Trigonal HfTa3Nb2N6 from first principles

This crystal was modelled from HfZr3Nb2N6 (P3m1; itself made from NbN by substitution) by replacing Zr by Ta.

Structure relaxed by PBEsol in a DFT program. Relaxed separately: the machine-learned potential MACE-MPA-0.

Computing times, on virtual CPUs of a shared Intel Xeon (Granite Rapids) server
Method | k-points | One run
PBEsol | 12×12×2 | 95 s on 1 CPU
r2SCAN+SOC | 12×12×2 | 7.3 min on 2 CPUs
MACE-MPA-0 | n/a | under 1 s on 1 CPU
One run is the wall time to compute the 12-atom cell from scratch, at fixed geometry with those k-points, plus any analysis of its bands, orbitals and charges, which differs between methods.

A machine-learned potential finds that this structure, once disturbed, distorts and gains at least 69 meV per atom. The density of states is a broadened average over interpolated bands, and can be 20% or more from the value at the Fermi level itself.

The crystal is trigonal (P3m1). Its primitive cell in extended XYZ format, in Å:
12
Lattice="-1.5577 2.6979 0 -1.5577 -2.6979 0 0 0 15.1788" pbc="T T T"
N 0 0 15.12
N -1.558 0.899 12.595
N -1.558 -0.899 10.108
N 0 0 7.649
N -1.558 0.899 5.116
N -1.558 -0.899 2.55
Ta -1.558 -0.899 13.867
Ta 0 0 11.354
Ta -1.558 0.899 8.852
Nb -1.558 -0.899 6.352
Nb 0 0 3.832
Hf -1.558 0.899 1.267

Property | PBEsol | MACE-MPA-0
Formation energy (eV/atom) | −1.228 | −1.091
Volume per atom (Å³) | 10.63 | 11.10
Density of states within 0.4 eV of E_F (states/eV per atom) | 0.39 | n/a

It has no band gap in PBEsol, and the states at the Fermi level are mainly Ta d and Nb d.

At 0 K, MACE-MPA-0 finds it unstable, with imaginary vibration at the zone centre (down to 62i cm⁻¹).